Relaxed structures: NiSi2

In NiSi2, every Ni atom was replaced by Pd or Pt. Each began in the structure of NiSi2, and the atoms and the lattice relaxed within its symmetry.

NiSi2 (Fm-3m), relaxed in HSE12+SOC (our DFT code):
{"group": "Fm-3m", "cell": {"a": 5.365}, "sites": [["Ni", "4a", 0, 0, 0], ["Si", "8c", 0.25, 0.25, 0.25]]}

NiSi2 (Fm-3m), relaxed in vdW-DF-C09 (SIESTA):
{"group": "Fm-3m", "cell": {"a": 5.434}, "sites": [["Ni", "4a", 0, 0, 0], ["Si", "8c", 0.25, 0.25, 0.25]]}

PdSi2 (Fm-3m), unstable to distortion according to a learned potential, relaxed in GAM (VASP):
{"group": "Fm-3m", "cell": {"a": 5.707}, "sites": [["Pd", "4a", 0, 0, 0], ["Si", "8c", 0.25, 0.25, 0.25]]}

PdSi2 (Fm-3m), unstable to distortion according to a learned potential, relaxed in HSE12+SOC (our DFT code):
{"group": "Fm-3m", "cell": {"a": 5.737}, "sites": [["Pd", "4a", 0, 0, 0], ["Si", "8c", 0.25, 0.25, 0.25]]}

PdSi2 (Fm-3m), unstable to distortion according to a learned potential, relaxed in vdW-DF-C09 (SIESTA):
{"group": "Fm-3m", "cell": {"a": 5.811}, "sites": [["Pd", "4a", 0, 0, 0], ["Si", "8c", 0.25, 0.25, 0.25]]}

PtSi2 (Fm-3m), relaxed in GAM (VASP):
{"group": "Fm-3m", "cell": {"a": 5.719}, "sites": [["Pt", "4a", 0, 0, 0], ["Si", "8c", 0.25, 0.25, 0.25]]}

PtSi2 (Fm-3m), relaxed in LDA (GPAW):
{"group": "Fm-3m", "cell": {"a": 5.736}, "sites": [["Pt", "4a", 0, 0, 0], ["Si", "8c", 0.25, 0.25, 0.25]]}

PtSi2 (Fm-3m), relaxed in HSE12+SOC (our DFT code):
{"group": "Fm-3m", "cell": {"a": 5.73}, "sites": [["Pt", "4a", 0, 0, 0], ["Si", "8c", 0.25, 0.25, 0.25]]}

PtSi2 (Fm-3m), relaxed in vdW-DF-C09 (SIESTA):
{"group": "Fm-3m", "cell": {"a": 5.816}, "sites": [["Pt", "4a", 0, 0, 0], ["Si", "8c", 0.25, 0.25, 0.25]]}

PdSi2 (Fm-3m), held on the lattice of NiSi2, relaxed in r2SCAN (our DFT code):
{"group": "Fm-3m", "cell": {"a": 5.384}, "sites": [["Pd", "4a", 0, 0, 0], ["Si", "8c", 0.25, 0.25, 0.25]]}

PdSi2 (Fm-3m), held on the lattice of NiSi2, relaxed in PBEsol (our DFT code):
{"group": "Fm-3m", "cell": {"a": 5.389}, "sites": [["Pd", "4a", 0, 0, 0], ["Si", "8c", 0.25, 0.25, 0.25]]}

PdSi2 (Fm-3m), held on the lattice of NiSi2, relaxed in GAM (VASP):
{"group": "Fm-3m", "cell": {"a": 5.326}, "sites": [["Pd", "4a", 0, 0, 0], ["Si", "8c", 0.25, 0.25, 0.25]]}

PdSi2 (Fm-3m), held on the lattice of NiSi2, relaxed in LDA (GPAW):
{"group": "Fm-3m", "cell": {"a": 5.357}, "sites": [["Pd", "4a", 0, 0, 0], ["Si", "8c", 0.25, 0.25, 0.25]]}

PdSi2 (Fm-3m), held on the lattice of NiSi2, relaxed in HSE06 (our DFT code):
{"group": "Fm-3m", "cell": {"a": 5.38}, "sites": [["Pd", "4a", 0, 0, 0], ["Si", "8c", 0.25, 0.25, 0.25]]}

PdSi2 (Fm-3m), held on the lattice of NiSi2, relaxed in HSE12+SOC (our DFT code):
{"group": "Fm-3m", "cell": {"a": 5.365}, "sites": [["Pd", "4a", 0, 0, 0], ["Si", "8c", 0.25, 0.25, 0.25]]}

PdSi2 (Fm-3m), held on the lattice of NiSi2, relaxed in vdW-DF-C09 (SIESTA):
{"group": "Fm-3m", "cell": {"a": 5.434}, "sites": [["Pd", "4a", 0, 0, 0], ["Si", "8c", 0.25, 0.25, 0.25]]}
